Relaxed structures: MgBi2O6

In MgBi2O6, one Bi atom in 8 was replaced by Mn, Ag or Pb. All runs used one cell of 36 atoms, in which the atoms and the lattice relaxed.

Mn substituting for Bi in MgBi2O6 (P42/mnm), 1 in 8, spin-polarized, relaxed in r2SCAN:
36
Lattice="-4.8099 4.8099 0 -4.8012 -4.8012 0 4.8055 -0.0044 9.6316" pbc="T T T"
O -3.349 -3.349 0.029
O -6.262 -1.452 0.032
O -1.452 -1.452 0.029
O -3.349 1.461 0.032
Mg 0 0 0.102
O -3.882 -0.92 1.592
O -5.73 0.928 1.592
Bi -2.401 -2.401 1.675
Bi -2.405 2.405 1.66
O -0.885 0.885 1.766
O -3.925 3.925 1.766
O -3.41 -3.41 3.233
O -1.391 -1.391 3.233
Bi -4.806 0.004 3.21
Mn 0 0 3.176
O -6.272 -1.462 3.254
O -3.339 1.471 3.254
O 0.893 -0.893 4.595
O -0.893 0.893 4.595
Mg -2.401 -2.401 4.784
O -3.852 -0.949 4.819
O -5.759 0.958 4.819
Mg -2.405 2.405 4.795
Bi 0 0 6.311
O -1.479 -1.479 6.384
Bi -4.806 0.004 6.438
O -3.325 1.485 6.386
O 1.479 1.479 6.384
O -1.485 3.325 6.386
Bi -2.401 -2.401 8.027
O 0.922 -0.922 7.981
O -0.922 0.922 7.981
Bi -2.405 2.405 8.04
O -0.921 -3.88 8.073
O -3.88 -0.921 8.073
Mg 0 0 9.601

Mn substituting for Bi in MgBi2O6 (P42/mnm), 1 in 8, spin-polarized, relaxed in PBEsol:
36
Lattice="-4.8148 4.8148 0 -4.8005 -4.8005 0 4.8077 -0.0072 9.6627" pbc="T T T"
O -3.353 -3.353 0.035
O -6.262 -1.447 0.038
O -1.448 -1.448 0.035
O -3.354 1.461 0.038
Mg 0 0 0.112
O -3.886 -0.915 1.594
O -5.73 0.929 1.594
Bi -2.4 -2.4 1.682
Bi -2.407 2.407 1.67
O -0.872 0.872 1.806
O -3.943 3.943 1.806
O -3.425 -3.425 3.249
O -1.375 -1.375 3.249
Bi -4.808 0.007 3.224
Mn 0 0 3.189
O -6.276 -1.461 3.273
O -3.339 1.475 3.273
O 0.885 -0.885 4.561
O -0.885 0.885 4.561
Mg -2.4 -2.4 4.795
O -3.849 -0.952 4.833
O -5.766 0.966 4.833
Mg -2.407 2.407 4.808
Bi 0 0 6.317
O -1.483 -1.483 6.395
O -3.323 1.492 6.397
O 1.483 1.483 6.395
O -1.492 3.323 6.397
Bi -4.808 0.007 6.46
O 0.92 -0.92 8.006
O -0.92 0.92 8.006
O -0.915 -3.885 8.11
Bi -2.4 -2.4 8.055
O -3.885 -0.915 8.11
Bi -2.407 2.407 8.068
Mg 0 0 9.627

Mn substituting for Bi in MgBi2O6 (P42/mnm), 1 in 8, spin-polarized, relaxed in r2SCAN+rVV10:
36
Lattice="-4.7891 4.7891 0 -4.7815 -4.7815 0 4.7853 -0.0038 9.6202" pbc="T T T"
O -3.338 -3.338 0.03
O -6.233 -1.444 0.032
O -1.443 -1.443 0.03
O -3.338 1.451 0.032
Mg 0 0 0.103
O -3.866 -0.916 1.587
O -5.705 0.923 1.587
Bi -2.391 -2.391 1.672
Bi -2.395 2.395 1.656
O -0.882 0.882 1.763
O -3.907 3.907 1.763
O -3.398 -3.398 3.231
O -1.384 -1.384 3.231
Bi -4.785 0.004 3.208
Mn 0 0 3.174
O -6.246 -1.457 3.252
O -3.325 1.464 3.252
O 0.893 -0.893 4.589
O -0.893 0.893 4.589
Mg -2.391 -2.391 4.778
O -3.833 -0.949 4.813
O -5.738 0.956 4.813
Mg -2.395 2.395 4.789
Bi 0 0 6.299
O -1.473 -1.473 6.374
Bi -4.785 0.004 6.43
O -3.31 1.479 6.376
O 1.473 1.473 6.374
O -1.479 3.31 6.376
Bi -2.391 -2.391 8.019
O 0.917 -0.917 7.973
O -0.917 0.917 7.973
Bi -2.395 2.395 8.032
O -0.917 -3.865 8.067
O -3.865 -0.917 8.067
Mg 0 0 9.588

Mn substituting for Bi in MgBi2O6 (P42/mnm), 1 in 8, spin-polarized, relaxed in HSE06:
36
Lattice="-4.8034 4.8034 0 -4.7807 -4.7807 0 4.7921 -0.0113 9.5784" pbc="T T T"
O -3.323 -3.323 0.022
O -1.457 -1.457 0.022
O -6.251 -1.448 0.029
O -3.333 1.47 0.029
Mg 0 0 0.093
O -3.865 -0.916 1.603
O -5.719 0.938 1.603
Bi -2.39 -2.39 1.672
O -0.895 0.895 1.728
Bi -2.402 2.402 1.655
O -3.909 3.909 1.728
Mn 0 0 3.082
O -3.399 -3.399 3.199
O -6.251 -1.448 3.235
O -1.382 -1.382 3.199
Bi -4.792 0.011 3.193
O -3.333 1.47 3.235
O 0.879 -0.879 4.592
O -0.879 0.879 4.592
Mg -2.39 -2.39 4.75
O -3.851 -0.93 4.799
O -5.734 0.953 4.799
Mg -2.402 2.402 4.775
Bi 0 0 6.325
O -1.464 -1.464 6.359
Bi -4.792 0.011 6.401
O -3.319 1.485 6.369
O 1.464 1.464 6.359
O -1.485 3.319 6.369
O 0.926 -0.926 7.936
O -0.926 0.926 7.936
O -0.92 -3.86 8.003
Bi -2.39 -2.39 7.989
O -3.86 -0.92 8.003
Bi -2.402 2.402 8.002
Mg 0 0 9.568

Mn substituting for Bi in MgBi2O6 (P42/mnm), 1 in 8, spin-polarized, relaxed in HISS:
36
Lattice="-4.7661 4.7661 0 -4.7394 -4.7394 0 4.7527 -0.0133 9.5152" pbc="T T T"
O -3.29 -3.29 0.018
O -6.204 -1.438 0.028
O -1.45 -1.45 0.018
O -3.301 1.465 0.028
Mg 0 0 0.087
O -3.829 -0.911 1.604
O -5.677 0.938 1.604
Bi -2.383 2.383 1.644
Bi -2.37 -2.37 1.659
O -0.896 0.896 1.712
O -3.87 3.87 1.712
Mn 0 0 3.047
O -3.372 -3.372 3.155
O -6.196 -1.43 3.204
O -1.367 -1.367 3.155
Bi -4.753 0.013 3.171
O -3.309 1.457 3.204
O 0.867 -0.867 4.583
O -0.867 0.867 4.583
Mg -2.37 -2.37 4.714
Mg -2.383 2.383 4.746
O -3.823 -0.916 4.768
O -5.682 0.943 4.768
O -1.445 -1.445 6.331
Bi 0 0 6.302
O 1.445 1.445 6.331
O -3.296 1.47 6.341
O -1.47 3.296 6.341
Bi -4.753 0.013 6.357
O -0.917 -3.822 7.934
Bi -2.37 -2.37 7.938
O -3.822 -0.917 7.934
O 0.924 -0.924 7.879
O -0.924 0.924 7.879
Bi -2.383 2.383 7.952
Mg 0 0 9.513

Ag substituting for Bi in MgBi2O6 (P42/mnm), 1 in 8, relaxed in r2SCAN:
36
Lattice="-4.8175 4.8175 0 -4.8068 -4.8068 0 4.8121 -0.0053 9.7248" pbc="T T T"
O -3.35 -3.35 0.003
O -6.271 -1.453 0.026
O -1.457 -1.457 0.003
Mg 0 0 0.044
O -3.353 1.464 0.026
Bi -2.403 -2.403 1.638
O -3.886 -0.921 1.611
O -5.738 0.931 1.611
O -0.906 0.906 1.658
Bi -2.409 2.409 1.667
O -3.911 3.911 1.658
Bi -4.812 0.005 3.246
Ag 0 0 3.225
O -3.366 -3.366 3.267
O -6.283 -1.466 3.274
O -1.441 -1.441 3.267
O -3.341 1.476 3.274
O 0.921 -0.921 4.767
O -0.921 0.921 4.767
Mg -2.409 2.409 4.835
Mg -2.403 -2.403 4.876
O -3.861 -0.946 4.868
O -5.764 0.957 4.868
Bi 0 0 6.43
O -3.328 1.49 6.448
O -1.49 3.328 6.448
O -1.481 -1.481 6.476
Bi -4.812 0.005 6.49
O 1.481 1.481 6.476
O -0.92 -3.887 8.13
Bi -2.403 -2.403 8.114
O -3.887 -0.92 8.13
O 0.925 -0.925 8.084
O -0.925 0.925 8.084
Bi -2.409 2.409 8.101
Mg 0 0 9.71

Ag substituting for Bi in MgBi2O6 (P42/mnm), 1 in 8, relaxed in PBEsol:
36
Lattice="-4.825 4.825 0 -4.8231 -4.8231 0 4.824 -0.001 9.7517" pbc="T T T"
O -3.363 -3.363 0.004
O -6.286 -1.461 0.025
O -1.46 -1.46 0.004
O -3.362 1.463 0.025
Mg 0 0 0.05
Bi -2.412 -2.412 1.649
O -3.904 -0.919 1.605
O -5.744 0.921 1.605
O -0.903 0.903 1.668
Bi -2.412 2.412 1.673
O -3.922 3.922 1.668
Ag 0 0 3.24
O -3.368 -3.368 3.276
O -6.302 -1.477 3.292
O -1.455 -1.455 3.276
Bi -4.824 0.001 3.251
O -3.346 1.479 3.292
O 0.923 -0.923 4.772
O -0.923 0.923 4.772
Mg -2.412 -2.412 4.882
O -3.869 -0.954 4.88
O -5.779 0.956 4.88
Mg -2.412 2.412 4.852
Bi 0 0 6.442
O -1.489 -1.489 6.487
Bi -4.824 0.001 6.508
O -3.332 1.493 6.463
O 1.489 1.489 6.487
O -1.493 3.331 6.463
Bi -2.412 -2.412 8.136
O 0.922 -0.922 8.11
O -0.922 0.922 8.11
Bi -2.412 2.412 8.127
O -0.921 -3.902 8.16
O -3.902 -0.921 8.16
Mg 0 0 9.735

Ag substituting for Bi in MgBi2O6 (P42/mnm), 1 in 8, relaxed in r2SCAN+rVV10:
36
Lattice="-4.7973 4.7973 0 -4.7868 -4.7868 0 4.792 -0.0052 9.7123" pbc="T T T"
O -3.339 -3.339 0.004
O -6.242 -1.445 0.026
O -1.448 -1.448 0.004
Mg 0 0 0.044
O -3.342 1.455 0.026
Bi -2.393 -2.393 1.636
O -3.871 -0.916 1.606
O -5.713 0.927 1.606
O -0.902 0.902 1.656
Bi -2.399 2.399 1.664
O -3.896 3.896 1.656
Bi -4.792 0.005 3.243
Ag 0 0 3.222
O -3.353 -3.353 3.265
O -6.257 -1.46 3.272
O -1.434 -1.434 3.265
O -3.327 1.471 3.272
O 0.92 -0.92 4.758
O -0.92 0.92 4.758
Mg -2.399 2.399 4.829
Mg -2.393 -2.393 4.867
O -3.841 -0.945 4.861
O -5.743 0.956 4.861
Bi 0 0 6.419
O -3.313 1.484 6.437
O -1.484 3.313 6.437
O -1.475 -1.475 6.465
Bi -4.792 0.005 6.48
O 1.475 1.475 6.465
O -0.915 -3.872 8.122
Bi -2.393 -2.393 8.105
O -3.872 -0.915 8.122
O 0.92 -0.92 8.076
O -0.92 0.92 8.076
Bi -2.399 2.399 8.093
Mg 0 0 9.698

Ag substituting for Bi in MgBi2O6 (P42/mnm), 1 in 8, relaxed in HSE06:
36
Lattice="-4.8056 4.8056 0 -4.7928 -4.7928 0 4.7992 -0.0064 9.6479" pbc="T T T"
O -3.33 -3.33 0
O -6.263 -1.457 0.026
O -1.463 -1.463 0
Mg 0 0 0.047
O -3.335 1.47 0.026
Bi -2.396 -2.396 1.624
O -3.869 -0.923 1.613
O -5.729 0.936 1.613
O -0.907 0.907 1.659
Bi -2.403 2.403 1.654
O -3.899 3.899 1.659
O -3.361 -3.361 3.226
O -6.262 -1.456 3.234
O -1.432 -1.432 3.226
Bi -4.799 0.006 3.22
Ag 0 0 3.197
O -3.336 1.469 3.234
O 0.908 -0.908 4.727
O -0.908 0.908 4.727
Mg -2.396 -2.396 4.839
O -3.859 -0.933 4.831
O -5.739 0.946 4.831
Mg -2.403 2.403 4.797
O -1.472 -1.472 6.438
Bi -4.799 0.006 6.442
Bi 0 0 6.382
O -3.324 1.481 6.411
O 1.472 1.472 6.438
O -1.481 3.324 6.411
Bi -2.396 -2.396 8.048
O 0.928 -0.928 8.005
O -0.928 0.928 8.005
Bi -2.403 2.403 8.033
O -0.922 -3.871 8.053
O -3.871 -0.922 8.053
Mg 0 0 9.634

Ag substituting for Bi in MgBi2O6 (P42/mnm), 1 in 8, relaxed in HISS:
36
Lattice="-4.7668 4.7668 0 -4.7526 -4.7526 0 4.7597 -0.0071 9.565" pbc="T T T"
O -3.297 -3.297 0.001
O -1.455 -1.455 0.001
O -6.216 -1.449 0.027
Mg 0 0 0.049
O -3.303 1.463 0.027
Bi -2.376 -2.376 1.612
O -3.831 -0.922 1.613
O -5.689 0.936 1.613
Bi -2.383 2.383 1.64
O -0.903 0.903 1.659
O -3.864 3.864 1.659
O -3.341 -3.341 3.186
O -6.205 -1.439 3.193
O -1.411 -1.411 3.186
Bi -4.76 0.007 3.193
Ag 0 0 3.168
O -3.314 1.453 3.193
O 0.895 -0.895 4.682
O -0.895 0.895 4.682
Mg -2.376 -2.376 4.795
O -3.832 -0.92 4.79
O -5.687 0.934 4.79
Mg -2.383 2.383 4.755
Bi 0 0 6.327
O -1.454 -1.454 6.394
Bi -4.76 0.007 6.388
O -3.303 1.464 6.369
O 1.454 1.454 6.394
O -1.464 3.303 6.369
O 0.926 -0.926 7.922
O -0.926 0.926 7.922
O -0.92 -3.833 7.972
Bi -2.376 -2.376 7.979
O -3.833 -0.92 7.972
Bi -2.383 2.383 7.965
Mg 0 0 9.552

Pb substituting for Bi in MgBi2O6 (P42/mnm), 1 in 8, relaxed in r2SCAN:
36
Lattice="-4.8462 4.8462 0 -4.865 -4.865 0 4.8556 0.0094 9.7769" pbc="T T T"
O -3.385 -3.385 0.006
O -1.48 -1.48 0.006
Mg 0 0 0.003
O -3.928 -0.937 1.612
O -5.783 0.918 1.612
O -0.956 0.956 1.565
Bi -2.423 2.423 1.62
O -3.89 3.89 1.565
Bi -2.432 -2.433 1.651
O -3.353 -3.353 3.267
O -6.349 -1.503 3.272
O -1.512 -1.512 3.267
Bi -4.856 -0.009 3.251
Pb 0 0 3.255
O -3.362 1.484 3.272
Mg -2.432 -2.433 4.879
O -3.905 -0.96 4.891
O 0.969 -0.969 4.948
O -5.806 0.941 4.891
O -0.969 0.969 4.948
Mg -2.423 2.423 4.902
O -1.499 -1.499 6.51
Bi -4.856 -0.009 6.523
Bi 0 0 6.513
O -3.364 1.482 6.524
O 1.499 1.499 6.51
O -1.482 3.364 6.524
Bi -2.433 -2.433 8.137
O -0.94 -3.925 8.154
O -3.925 -0.94 8.154
O 0.933 -0.933 8.162
O -0.933 0.933 8.162
Bi -2.423 2.423 8.153
O -1.474 -1.474 9.753
Mg 0 0 9.771
O 1.474 1.474 9.753

Pb substituting for Bi in MgBi2O6 (P42/mnm), 1 in 8, relaxed in PBEsol:
36
Lattice="-4.854 4.854 0 -4.8727 -4.8727 0 4.8633 0.0093 9.8153" pbc="T T T"
O -3.393 -3.393 0.007
O -1.48 -1.48 0.007
Mg 0 0 0.003
O -3.937 -0.935 1.613
O -5.789 0.917 1.613
O -0.953 0.953 1.569
Bi -2.427 2.427 1.626
O -3.901 3.901 1.569
Bi -2.436 -2.436 1.658
O -3.356 -3.356 3.285
O -6.363 -1.509 3.29
O -1.517 -1.517 3.285
Bi -4.863 -0.009 3.264
Pb 0 0 3.269
O -3.363 1.491 3.29
Mg -2.436 -2.436 4.898
O -3.909 -0.964 4.909
O -5.817 0.945 4.909
Mg -2.427 2.427 4.921
O 0.972 -0.972 4.964
O -0.972 0.972 4.964
O -1.505 -1.505 6.529
Bi -4.863 -0.009 6.548
Bi 0 0 6.536
O -3.366 1.488 6.544
O 1.505 1.505 6.529
O -1.488 3.366 6.544
O -0.939 -3.934 8.192
Bi -2.436 -2.436 8.17
O -3.934 -0.939 8.192
O 0.931 -0.931 8.199
O -0.931 0.931 8.199
Bi -2.427 2.427 8.186
O -1.474 -1.474 9.792
Mg 0 0 9.809
O 1.474 1.474 9.792

Pb substituting for Bi in MgBi2O6 (P42/mnm), 1 in 8, relaxed in r2SCAN+rVV10:
36
Lattice="-4.8266 4.8266 0 -4.8444 -4.8444 0 4.8355 0.0089 9.7641" pbc="T T T"
O -3.374 -3.374 0.006
O -1.471 -1.471 0.006
Mg 0 0 0.002
Bi -2.422 -2.422 1.648
O -3.912 -0.933 1.608
O -5.759 0.915 1.608
O -0.952 0.952 1.56
Bi -2.413 2.413 1.617
O -3.875 3.875 1.56
Bi -4.836 -0.009 3.248
O -3.339 -3.339 3.265
O -6.324 -1.497 3.271
O -1.506 -1.506 3.265
Pb 0 0 3.252
O -3.348 1.479 3.271
Mg -2.422 -2.422 4.873
O -3.886 -0.958 4.884
O 0.968 -0.968 4.94
O -5.785 0.941 4.884
O -0.968 0.968 4.94
Mg -2.413 2.413 4.896
O -1.493 -1.493 6.499
Bi -4.836 -0.009 6.513
Bi 0 0 6.503
O -3.35 1.476 6.513
O 1.493 1.493 6.499
O -1.476 3.35 6.513
O -0.936 -3.909 8.146
Bi -2.422 -2.422 8.128
O -3.909 -0.936 8.146
Bi -2.413 2.413 8.144
O 0.929 -0.929 8.153
O -0.929 0.929 8.153
O -1.464 -1.464 9.74
O 1.464 1.464 9.74
Mg 0 0 9.758
